Relaxed structures: Hf3TiO8

In Hf3TiO8, every Hf atom was replaced by Zr or Sn. Each began in the structure of Hf3TiO8, and the atoms and the lattice relaxed within its symmetry.

Hf3TiO8 (I-42m), relaxed in LAK (VASP):
{"group": "I-42m", "cell": {"a": 5.028, "c": 10.492}, "sites": [["Hf", "2b", 0, 0, 0.5], ["Hf", "4d", 0, 0.5, 0.25], ["O", "8i", 0.2094, 0.2094, 0.6587], ["O", "8i", 0.2263, 0.2263, 0.9095], ["Ti", "2a", 0, 0, 0]]}

Hf3TiO8 (I-42m), relaxed in vdW-DF-cx (SIESTA):
{"group": "I-42m", "cell": {"a": 5.012, "c": 10.378}, "sites": [["Hf", "2b", 0, 0, 0.5], ["Hf", "4d", 0, 0.5, 0.25], ["O", "8i", 0.2092, 0.2092, 0.6559], ["O", "8i", 0.2244, 0.2244, 0.907], ["Ti", "2a", 0, 0, 0]]}

Zr3TiO8 (I-42m), relaxed in PBE (VASP):
{"group": "I-42m", "cell": {"a": 5.073, "c": 10.558}, "sites": [["O", "8i", 0.2065, 0.2065, 0.6583], ["O", "8i", 0.2229, 0.2229, 0.9095], ["Ti", "2a", 0, 0, 0], ["Zr", "2b", 0, 0, 0.5], ["Zr", "4d", 0, 0.5, 0.25]]}

TiSn3O8 (I-42m), unstable to distortion according to a learned potential, relaxed in PBE (VASP):
{"group": "I-42m", "cell": {"a": 5.024, "c": 10.91}, "sites": [["O", "8i", 0.2245, 0.2245, 0.6606], ["O", "8i", 0.2322, 0.2322, 0.9165], ["Sn", "2b", 0, 0, 0.5], ["Sn", "4d", 0, 0.5, 0.25], ["Ti", "2a", 0, 0, 0]]}

TiSn3O8 (I-42m), unstable to distortion according to a learned potential, relaxed in LAK (VASP):
{"group": "I-42m", "cell": {"a": 4.984, "c": 10.853}, "sites": [["O", "8i", 0.2278, 0.2278, 0.6623], ["O", "8i", 0.2358, 0.2358, 0.917], ["Sn", "2b", 0, 0, 0.5], ["Sn", "4d", 0, 0.5, 0.25], ["Ti", "2a", 0, 0, 0]]}

TiSn3O8 (I-42m), unstable to distortion according to a learned potential, relaxed in vdW-DF-cx (SIESTA):
{"group": "I-42m", "cell": {"a": 5.034, "c": 10.721}, "sites": [["O", "8i", 0.227, 0.227, 0.6551], ["O", "8i", 0.2299, 0.2299, 0.9121], ["Sn", "2b", 0, 0, 0.5], ["Sn", "4d", 0, 0.5, 0.25], ["Ti", "2a", 0, 0, 0]]}
